Relaxed structures: CoCu2

Biaxial strain was applied to CoCu2 in the (110) plane. Positive strain is tensile. Indices refer to the conventional cell of the ordered crystal (I4/mmm). On the cubic axes of the simpler crystal in which Co and Cu aren't told apart, (110) is of the type {100}. The atoms and the rest of the lattice relaxed, so that the only stress is the imposed one.

CoCu2 (I4/mmm), spin-polarized, relaxed in PBEsol (GPAW):
{"group": "I4/mmm", "cell": {"a": 2.459, "c": 11.027}, "sites": [["Co", "2a", 0, 0, 0], ["Cu", "4e", 0, 0, 0.3346]]}

CoCu2 (I4/mmm), spin-polarized, relaxed in vdW-DF-cx (SIESTA):
{"group": "I4/mmm", "cell": {"a": 2.466, "c": 11.028}, "sites": [["Co", "2a", 0, 0, 0], ["Cu", "4e", 0, 0, 0.3344]]}

CoCu2 (I4/mmm), -1% biaxial strain in the (110) plane, spin-polarized, relaxed in PBEsol (GPAW):
{"group": "Fmmm", "cell": {"a": 3.443, "b": 3.528, "c": 10.917}, "sites": [["Co", "4a", 0, 0, 0], ["Cu", "8i", 0, 0, 0.3345]]}

CoCu2 (I4/mmm), -1% biaxial strain in the (110) plane, spin-polarized, relaxed in vdW-DF-cx (SIESTA):
{"group": "Fmmm", "cell": {"a": 3.452, "b": 3.536, "c": 10.918}, "sites": [["Co", "4a", 0, 0, 0], ["Cu", "8i", 0, 0, 0.3345]]}

CoCu2 (I4/mmm), +1% biaxial strain in the (110) plane, spin-polarized, relaxed in PBEsol (GPAW):
{"group": "Fmmm", "cell": {"a": 3.426, "b": 3.512, "c": 11.137}, "sites": [["Co", "4a", 0, 0, 0], ["Cu", "8i", 0, 0, 0.3346]]}

CoCu2 (I4/mmm), +1% biaxial strain in the (110) plane, spin-polarized, relaxed in vdW-DF-cx (SIESTA):
{"group": "Fmmm", "cell": {"a": 3.436, "b": 3.522, "c": 11.139}, "sites": [["Co", "4a", 0, 0, 0], ["Cu", "8i", 0, 0, 0.3345]]}

CoCu2 (I4/mmm), +2% biaxial strain in the (110) plane, spin-polarized, relaxed in PBEsol (GPAW):
{"group": "Fmmm", "cell": {"a": 3.372, "b": 3.547, "c": 11.248}, "sites": [["Co", "4a", 0, 0, 0], ["Cu", "8i", 0, 0, 0.3346]]}

CoCu2 (I4/mmm), +2% biaxial strain in the (110) plane, spin-polarized, relaxed in vdW-DF-cx (SIESTA):
{"group": "Fmmm", "cell": {"a": 3.383, "b": 3.557, "c": 11.249}, "sites": [["Co", "4a", 0, 0, 0], ["Cu", "8i", 0, 0, 0.3345]]}

CoCu2 (I4/mmm), +2% biaxial strain in the (110) plane, other dimensions held, spin-polarized, relaxed in PBEsol (GPAW):
{"group": "Fmmm", "cell": {"a": 3.478, "b": 3.547, "c": 11.248}, "sites": [["Co", "4a", 0, 0, 0], ["Cu", "8i", 0, 0, 0.3348]]}

CoCu2 (I4/mmm), +2% biaxial strain in the (110) plane, other dimensions held, spin-polarized, relaxed in vdW-DF-cx (SIESTA):
{"group": "Fmmm", "cell": {"a": 3.487, "b": 3.557, "c": 11.249}, "sites": [["Co", "4a", 0, 0, 0], ["Cu", "8i", 0, 0, 0.3347]]}
